KSr2AsO (P4/mmm)

This crystal was modelled from LiSr2AsO (P4/mmm) by replacing Li by K.

HSE06: hybrid DFT (VASP), gave the structure
r2SCAN: meta-GGA DFT (VASP), relaxed for itself
SevenNet-l3i5+D3(BJ): machine-learned potential, relaxed for itself

Computing times, on virtual CPUs of a shared Intel Xeon server
Method | k-points | One run
HSE06 (VASP) | 5×5×5 | 5.2 min on 16 CPUs
r2SCAN (VASP) | 5×5×6 | 92 s on 1 CPU
r2SCAN+rVV10 (VASP) | 5×5×6 | 2.7 min on 1 CPU
rMS-RPBEl (VASP) | 5×5×6 | 79 s on 1 CPU
HSE12s (VASP) | 3×3×4 | 2.5 min on 8 CPUs
SevenNet-l3i5+D3(BJ) | n/a | under 1 s on 1 CPU
One run is the wall time to compute the 5-atom cell from scratch, at fixed geometry with those k-points, plus any analysis of its bands, orbitals and charges, which differs between methods. Semilocal runs correct the energies, forces and stresses of HSE06 (VASP) and HSE12s (VASP) for a coarse k-mesh, and a single run's time leaves them out.

A machine-learned potential finds that this structure, once disturbed, distorts and gains at least 25 meV per atom.

data_KSr2AsO
_symmetry_space_group_name_H-M 'P4/mmm'
_symmetry_Int_Tables_number 123
_cell_length_a 5.03
_cell_length_b 5.03
_cell_length_c 4.978
_cell_angle_alpha 90
_cell_angle_beta 90
_cell_angle_gamma 90
loop_
_atom_site_label
_atom_site_fract_x
_atom_site_fract_y
_atom_site_fract_z
K1 0 0 0
O1 0 0 0.5
As1 0.5 0.5 0
Sr1 0 0.5 0.5

Band gap (eV): HSE06 gives 1.30, r2SCAN gives 1.05
Formation energy (eV/atom): HSE06 gives −1.540, r2SCAN gives −1.691, SevenNet-l3i5+D3(BJ) gives −1.558
Volume per atom (Å³): HSE06 gives 25.20, r2SCAN gives 25.18, SevenNet-l3i5+D3(BJ) gives 24.86
Bulk modulus (GPa): SevenNet-l3i5+D3(BJ) gives 46
Harmonic-mean electron mass (m_e): r2SCAN gives 0.202

In HSE06 the gap is direct; the valence edge is mainly As p; the conduction edge is mainly Sr d. LDA in the program GPAW disagrees on the band gap, giving 0.56 eV. All-electron WC in the program FLEUR disagrees on the band gap, giving 0.57 eV.

At 0 K, PBEsol in the program Quantum ESPRESSO finds no imaginary vibration at the zone centre, though SevenNet-l3i5+D3(BJ) finds it unstable, with imaginary vibration in a supercell of 40 atoms (down to 54i cm⁻¹).